Relaxed structures: ThSb

Films of ThSb with (110) faces were cut to different thicknesses. Each has the bulk's composition, and bare surfaces. The in-plane lattice was held at the bulk's, and all atoms relaxed.

ThSb (Pm-3m), relaxed in r2SCAN:
{"group": "Pm-3m", "cell": {"a": 3.864}, "sites": [["Sb", "1b", 0.5, 0.5, 0.5], ["Th", "1a", 0, 0, 0]]}

ThSb (Pm-3m), relaxed in PBEsol:
{"group": "Pm-3m", "cell": {"a": 3.809}, "sites": [["Sb", "1b", 0.5, 0.5, 0.5], ["Th", "1a", 0, 0, 0]]}

The (110) surface of ThSb (Pm-3m), 8.1 Å film, relaxed in r2SCAN:
6
Lattice="3.8645 0 0 0 5.4652 0 0 0 18.3901" pbc="T T F"
Sb 1.932 0 6.363
Th 0 2.733 6.648
Th 0 0 9.195
Sb 1.932 2.733 9.195
Th 0 2.733 11.742
Sb 1.932 0 12.027

The (110) surface of ThSb (Pm-3m), 8.1 Å film, relaxed in PBEsol:
6
Lattice="3.8087 0 0 0 5.3864 0 0 0 18.3901" pbc="T T F"
Sb 1.904 0 6.389
Th 0 2.693 6.659
Th 0 0 9.195
Sb 1.904 2.693 9.195
Th 0 2.693 11.731
Sb 1.904 0 12.001

The (110) surface of ThSb (Pm-3m), 10.8 Å film, relaxed in r2SCAN:
8
Lattice="3.8645 0 0 0 5.4652 0 0 0 21.0852" pbc="T T F"
Sb 1.932 0 6.336
Th 0 2.733 6.634
Th 0 0 9.188
Sb 1.932 2.733 9.176
Sb 1.932 0 11.909
Th 0 2.733 11.897
Th 0 0 14.451
Sb 1.932 2.733 14.749

The (110) surface of ThSb (Pm-3m), 10.8 Å film, relaxed in PBEsol:
8
Lattice="3.8087 0 0 0 5.3864 0 0 0 21.0852" pbc="T T F"
Sb 1.904 0 6.377
Th 0 2.693 6.673
Th 0 0 9.198
Sb 1.904 2.693 9.204
Sb 1.904 0 11.882
Th 0 2.693 11.887
Th 0 0 14.412
Sb 1.904 2.693 14.708

The (110) surface of ThSb (Pm-3m), 13.5 Å film, relaxed in r2SCAN:
10
Lattice="3.8645 0 0 0 5.4652 0 0 0 23.7802" pbc="T T F"
Sb 1.932 0 6.33
Th 0 2.733 6.614
Th 0 0 9.19
Sb 1.932 2.733 9.156
Sb 1.932 0 11.89
Th 0 2.733 11.89
Th 0 0 14.59
Sb 1.932 2.733 14.624
Th 0 2.733 17.166
Sb 1.932 0 17.45

The (110) surface of ThSb (Pm-3m), 13.5 Å film, relaxed in PBEsol:
10
Lattice="3.8087 0 0 0 5.3864 0 0 0 23.7802" pbc="T T F"
Sb 1.904 0 6.391
Th 0 2.693 6.673
Th 0 0 9.216
Sb 1.904 2.693 9.202
Sb 1.904 0 11.89
Th 0 2.693 11.89
Th 0 0 14.564
Sb 1.904 2.693 14.579
Th 0 2.693 17.108
Sb 1.904 0 17.389

The (110) surface of ThSb (Pm-3m), 16.2 Å film, relaxed in r2SCAN:
12
Lattice="3.8645 0 0 0 5.4652 0 0 0 26.4753" pbc="T T F"
Sb 1.932 0 6.308
Th 0 2.733 6.591
Sb 1.932 2.733 9.138
Th 0 0 9.152
Sb 1.932 0 11.871
Th 0 2.733 11.876
Th 0 0 14.599
Sb 1.932 2.733 14.605
Sb 1.932 0 17.337
Th 0 2.733 17.323
Th 0 0 19.884
Sb 1.932 2.733 20.168

The (110) surface of ThSb (Pm-3m), 16.2 Å film, relaxed in PBEsol:
12
Lattice="3.8087 0 0 0 5.3864 0 0 0 26.4753" pbc="T T F"
Sb 1.904 0 6.389
Th 0 2.693 6.671
Th 0 0 9.209
Sb 1.904 2.693 9.204
Sb 1.904 0 11.886
Th 0 2.693 11.901
Th 0 0 14.574
Sb 1.904 2.693 14.589
Sb 1.904 0 17.271
Th 0 2.693 17.267
Th 0 0 19.804
Sb 1.904 2.693 20.087
